Relaxed structures: NaInSe2

In NaInSe2, one Se atom in 14 was replaced by P, S or As. All runs used one cell of 28 atoms, in which the atoms and the lattice relaxed.

P substituting for Se in NaInSe2 (R-3m), 1 in 14, spin-polarized, relaxed in PBEsol (GPAW):
{"group": "R3", "cell": {"a": 10.425, "c": 21.049}, "sites": [["In", "3a", 0, 0, 0.4276], ["In", "9b", 0.0485, 0.2389, 0.0951], ["In", "9b", 0.15, 0.7118, 0.428], ["Na", "3a", 0, 0, 0.9277], ["Na", "9b", 0.0443, 0.231, 0.5957], ["Na", "9b", 0.142, 0.7137, 0.9287], ["P", "3a", 0, 0, 0.6928], ["Se", "3a", 0, 0, 0.1683], ["Se", "9b", 0.0471, 0.238, 0.3541], ["Se", "9b", 0.0476, 0.2437, 0.8385], ["Se", "9b", 0.1379, 0.7091, 0.1667], ["Se", "9b", 0.1447, 0.7163, 0.6878]]}

S substituting for Se in NaInSe2 (R-3m), 1 in 14, relaxed in PBEsol (GPAW):
{"group": "R3", "cell": {"a": 10.463, "c": 20.808}, "sites": [["In", "3a", 0, 0, 0.5714], ["In", "9b", 0.0461, 0.8126, 0.2392], ["In", "9b", 0.143, 0.4274, 0.5714], ["Na", "3a", 0, 0, 0.0716], ["Na", "9b", 0.049, 0.8101, 0.7385], ["Na", "9b", 0.1484, 0.4364, 0.0695], ["S", "3a", 0, 0, 0.3085], ["Se", "3a", 0, 0, 0.8313], ["Se", "9b", 0.0464, 0.8084, 0.498], ["Se", "9b", 0.0494, 0.81, 0.9789], ["Se", "9b", 0.1422, 0.4291, 0.8311], ["Se", "9b", 0.1432, 0.4274, 0.3124]]}

As substituting for Se in NaInSe2 (R-3m), 1 in 14, spin-polarized, relaxed in PBEsol (GPAW):
{"group": "R3", "cell": {"a": 10.451, "c": 21.106}, "sites": [["As", "3a", 0, 0, 0.3095], ["In", "3a", 0, 0, 0.5727], ["In", "9b", 0.0466, 0.8138, 0.2369], ["In", "9b", 0.1428, 0.4286, 0.5718], ["Na", "3a", 0, 0, 0.072], ["Na", "9b", 0.046, 0.8085, 0.7377], ["Na", "9b", 0.1428, 0.4299, 0.0726], ["Se", "3a", 0, 0, 0.832], ["Se", "9b", 0.0442, 0.8065, 0.4999], ["Se", "9b", 0.0495, 0.8111, 0.9787], ["Se", "9b", 0.1383, 0.4226, 0.8282], ["Se", "9b", 0.142, 0.4286, 0.3122]]}
